Relaxed structures: Ga2SnI6

In Ga2SnI6, every Ga atom was replaced by Al or In. Each began in the structure of Ga2SnI6, and the atoms and the lattice relaxed within its symmetry.

Ga2SnI6 (R3), relaxed in rev-vdW-DF2 (VASP):
{"group": "R3", "cell": {"a": 7.371, "c": 22.976}, "sites": [["Ga", "3a", 0, 0, 0.0039], ["Ga", "3a", 0, 0, 0.8993], ["I", "9b", 0.0002, 0.6636, 0.8602], ["I", "9b", 0.0014, 0.3315, 0.3771], ["Sn", "3a", 0, 0, 0.6189]]}

Ga2SnI6 (R3), relaxed in SCAN+rVV10 (VASP):
{"group": "R3", "cell": {"a": 7.351, "c": 23.115}, "sites": [["Ga", "3a", 0, 0, 0.003], ["Ga", "3a", 0, 0, 0.9002], ["I", "9b", 0.0007, 0.6689, 0.5278], ["I", "9b", 0.001, 0.3339, 0.7095], ["Sn", "3a", 0, 0, 0.6186]]}

Al2SnI6 (R3), relaxed in rev-vdW-DF2 (VASP):
{"group": "R3", "cell": {"a": 7.351, "c": 23.316}, "sites": [["Al", "3a", 0, 0, 0.1018], ["Al", "3a", 0, 0, 0.995], ["I", "9b", 0.0009, 0.3351, 0.956], ["I", "9b", 0.0015, 0.6697, 0.4733], ["Sn", "3a", 0, 0, 0.3812]]}

Al2SnI6 (R3), relaxed in r2SCAN+D3(BJ) (VASP):
{"group": "R3", "cell": {"a": 7.367, "c": 23.533}, "sites": [["Al", "3a", 0, 0, 0.0044], ["Al", "3a", 0, 0, 0.899], ["I", "9b", 0.0003, 0.3384, 0.376], ["I", "9b", 0.0016, 0.662, 0.1946], ["Sn", "3a", 0, 0, 0.6188]]}

Al2SnI6 (R3), relaxed in SCAN+rVV10 (VASP):
{"group": "R3", "cell": {"a": 7.351, "c": 23.45}, "sites": [["Al", "3a", 0, 0, 0.0044], ["Al", "3a", 0, 0, 0.8986], ["I", "9b", 0.0006, 0.3383, 0.3766], ["I", "9b", 0.0021, 0.6634, 0.1941], ["Sn", "3a", 0, 0, 0.6189]]}

In2SnI6 (R3), relaxed in rev-vdW-DF2 (VASP) (doubtful: two programs disagree under rev-vdW-DF2):
{"group": "R3", "cell": {"a": 7.548, "c": 23.51}, "sites": [["I", "9b", 0.0046, 0.6449, 0.1419], ["I", "9b", 0.0084, 0.3594, 0.9538], ["In", "3a", 0, 0, 0.1071], ["In", "3a", 0, 0, 0.991], ["Sn", "3a", 0, 0, 0.3809]]}

In2SnI6 (R3), relaxed in r2SCAN+D3(BJ) (VASP) (doubtful: two programs disagree under rev-vdW-DF2):
{"group": "R3", "cell": {"a": 7.562, "c": 23.749}, "sites": [["I", "9b", 0.0097, 0.6522, 0.1409], ["I", "9b", 0.0109, 0.3206, 0.2882], ["In", "3a", 0, 0, 0.1059], ["In", "3a", 0, 0, 0.992], ["Sn", "3a", 0, 0, 0.3808]]}

In2SnI6 (R3), relaxed in SCAN+rVV10 (VASP):
{"group": "R3", "cell": {"a": 7.535, "c": 23.619}, "sites": [["I", "9b", 0.023, 0.3454, 0.3792], ["I", "9b", 0.0241, 0.6831, 0.1921], ["In", "3a", 0, 0, 0.007], ["In", "3a", 0, 0, 0.8932], ["Sn", "3a", 0, 0, 0.6201]]}

Al2SnI6 (R3), held on the lattice of Ga2SnI6, relaxed in HSE06+D3 (VASP):
{"group": "R3", "cell": {"a": 7.471, "c": 23.952}, "sites": [["Al", "3a", 0, 0, 0.1001], ["Al", "3a", 0, 0, 0.9964], ["I", "9b", 0.0003, 0.3476, 0.6257], ["I", "9b", 0.0156, 0.6812, 0.1371], ["Sn", "3a", 0, 0, 0.3812]]}

Al2SnI6 (R3), held on the lattice of Ga2SnI6, relaxed in rev-vdW-DF2 (VASP):
{"group": "R3", "cell": {"a": 7.371, "c": 22.978}, "sites": [["Al", "3a", 0, 0, 0.0056], ["Al", "3a", 0, 0, 0.8975], ["I", "9b", 0.0004, 0.3348, 0.0444], ["I", "9b", 0.0025, 0.6687, 0.1929], ["Sn", "3a", 0, 0, 0.6189]]}

Al2SnI6 (R3), held on the lattice of Ga2SnI6, relaxed in r2SCAN+D3(BJ) (VASP):
{"group": "R3", "cell": {"a": 7.376, "c": 23.202}, "sites": [["Al", "3a", 0, 0, 0.0051], ["Al", "3a", 0, 0, 0.8983], ["I", "9b", 0.0014, 0.6628, 0.194], ["I", "9b", 0.004, 0.3335, 0.7099], ["Sn", "3a", 0, 0, 0.6188]]}

Al2SnI6 (R3), held on the lattice of Ga2SnI6, relaxed in SCAN+rVV10 (VASP):
{"group": "R3", "cell": {"a": 7.351, "c": 23.106}, "sites": [["Al", "3a", 0, 0, 0.0053], ["Al", "3a", 0, 0, 0.8982], ["I", "9b", 0.0005, 0.3364, 0.3772], ["I", "9b", 0.0016, 0.6648, 0.1935], ["Sn", "3a", 0, 0, 0.6184]]}
